Relaxed structures: InGaAl2N4

In InGaAl2N4, one N atom in 16 was replaced by C, O or Si. All runs used one cell of 32 atoms, in which the atoms and the lattice relaxed.

C substituting for N in InGaAl2N4 (P-42m), 1 in 16, spin-polarized, relaxed in PBEsol:
32
Lattice="-6.4229 -4.5405 0 -6.4578 4.5898 0 -0.0174 4.5652 -6.4912" pbc="T T T"
N -7.969 1.287 -6.486
N -4.93 1.277 -6.455
Ga -6.468 4.602 -6.487
In -3.252 4.58 -6.466
N -6.444 3.34 -4.959
N -6.485 7.924 -4.986
Al -8.066 2.308 -4.866
Al -4.834 2.293 -4.854
Al -8.072 6.874 -4.882
Al -4.88 6.888 -4.928
N -3.216 3.295 -4.787
N -9.665 3.364 -4.789
In -6.44 -0.004 -3.246
C -11.133 1.322 -3.246
N -8.129 1.282 -3.246
N -4.741 1.262 -3.246
N -1.689 1.27 -3.246
Ga -3.247 4.533 -3.246
Ga -9.681 4.592 -3.246
In -6.466 4.576 -3.246
N -3.216 3.295 -1.704
N -9.665 3.364 -1.702
Al -8.037 -2.257 -1.609
Al -4.845 -2.242 -1.563
Al -8.066 2.308 -1.625
Al -4.834 2.293 -1.637
N -6.45 -1.206 -1.506
N -6.444 3.34 -1.532
Ga -6.433 -4.529 -0.004
In -9.675 0.039 -0.025
N -7.969 1.287 -0.005
N -4.93 1.277 -0.036

O substituting for N in InGaAl2N4 (P-42m), 1 in 16, relaxed in PBEsol:
32
Lattice="-6.4559 -4.5615 0 -6.4708 4.5825 0 -0.0074 4.572 -6.4625" pbc="T T T"
N -7.989 1.266 -6.46
Ga -6.477 4.585 -6.457
N -4.947 5.836 -6.449
Al -11.322 2.347 -4.88
Al -8.094 2.291 -4.853
N -6.47 3.317 -4.941
Al -8.076 6.857 -4.856
N -6.477 7.906 -4.935
Al -4.854 2.287 -4.845
N -9.704 3.329 -4.753
N -3.23 3.302 -4.771
In -6.466 0.021 -3.231
Ga -3.232 0.01 -3.231
N -8.202 1.26 -3.231
N -4.755 1.265 -3.231
N -1.689 1.256 -3.231
O -11.244 1.399 -3.231
Ga -3.18 4.495 -3.231
In -6.478 4.555 -3.231
N -9.704 3.329 -1.71
N -3.23 3.302 -1.691
Al -8.061 -2.287 -1.607
Al -4.852 -2.236 -1.582
Al -8.094 2.291 -1.61
Al -4.854 2.287 -1.618
N -6.463 -1.238 -1.527
N -6.47 3.317 -1.522
N -4.932 -3.308 -0.013
In -9.695 0.018 0
In -3.231 0.008 0
Ga -0.007 0.002 -0.005
N -7.989 1.266 -0.003

Si substituting for N in InGaAl2N4 (P-42m), 1 in 16, spin-polarized, relaxed in PBEsol:
32
Lattice="-6.4686 -4.5793 0 -6.5317 4.6681 0 -0.0316 4.6237 -6.5945" pbc="T T T"
N -8.05 1.33 -6.581
Ga -6.57 4.712 -6.567
N -4.989 1.308 -6.467
In -3.3 4.682 -6.518
Al -4.979 7.133 -5.256
N -6.526 3.383 -5.063
N -6.608 8.096 -5.113
Al -8.155 2.351 -4.955
Al -8.147 6.951 -4.981
Al -4.892 2.334 -4.884
N -3.219 3.275 -4.908
N -9.751 3.481 -4.91
In -6.464 -0.02 -3.297
Ga -3.278 0.019 -3.297
N -8.148 1.319 -3.297
N -4.794 1.288 -3.297
N -1.738 1.296 -3.297
Si -11.171 1.394 -3.297
Ga -3.105 4.39 -3.297
In -6.693 4.544 -3.297
Al -4.892 2.334 -1.71
N -3.219 3.275 -1.687
N -9.751 3.481 -1.684
Al -8.084 -2.296 -1.614
Al -8.155 2.351 -1.64
N -6.545 -1.152 -1.481
N -6.526 3.383 -1.532
Al -4.916 -2.114 -1.338
In -9.768 0.103 -0.077
N -4.989 1.308 -0.128
Ga -0.038 0.044 -0.027
N -8.05 1.33 -0.013
